Computed properties of Sr2FePtO6 (P4/mmm)

This crystal was derived from Sr2FeNiO6 (P4/mmm; itself made from SrCoO3 by substitution) by replacing Ni by Pt.

How was it computed?
Structure relaxed by PBE in the program VASP. Also run on that structure: LAK (VASP). Relaxed separately: the machine-learned potential PET-OMat-S.

Computing times, on virtual CPUs of a shared server
Method | k-points | One run
PBE (VASP) | 8×8×4 | 3.1 min on 6 CPUs
LAK (VASP) | 8×8×4 | 10 min on 6 CPUs
HSEsol (VASP) | 4×4×2 | 21 min on 16 CPUs
PET-OMat-S | n/a | under 1 s on 1 CPU
One run is the wall time to compute the 10-atom cell from scratch, at fixed geometry with those k-points, plus any analysis of its bands, orbitals and charges, which differs between methods.

The density of states is a broadened average over interpolated bands, and can be 20% or more from the value at the Fermi level itself. The spins were started parallel, and another order may lie lower.

Where are the atoms?
data_Sr2FePtO6
_symmetry_space_group_name_H-M 'P4/mmm'
_symmetry_Int_Tables_number 123
_cell_length_a 3.978
_cell_length_b 3.978
_cell_length_c 7.842
_cell_angle_alpha 90
_cell_angle_beta 90
_cell_angle_gamma 90
loop_
_atom_site_label
_atom_site_fract_x
_atom_site_fract_y
_atom_site_fract_z
O1 0 0.5 0
O2 0.5 0.5 0.2577
O3 0 0.5 0.5
Fe1 0.5 0.5 0.5
Pt1 0.5 0.5 0
Sr1 0 0 0.2614

What does the calculation predict?
Formation energy (eV/atom): PBE gives −1.651
Spin moment per atom (μB): PBE gives 0.44, LAK gives 0.48
Volume per atom (Å³): PBE gives 12.41, PET-OMat-S gives 12.65
Bulk modulus (GPa): PET-OMat-S gives 136
Density of states at E_F (states/eV per atom): PBE gives 0.48, LAK gives 0.37

It has no band gap in PBE, and the states at the Fermi level are mainly Pt d and O p.

What is known of its stability?
At 0 K, PET-OMat-S finds it unstable, with imaginary vibration at the zone centre (down to 262i cm⁻¹).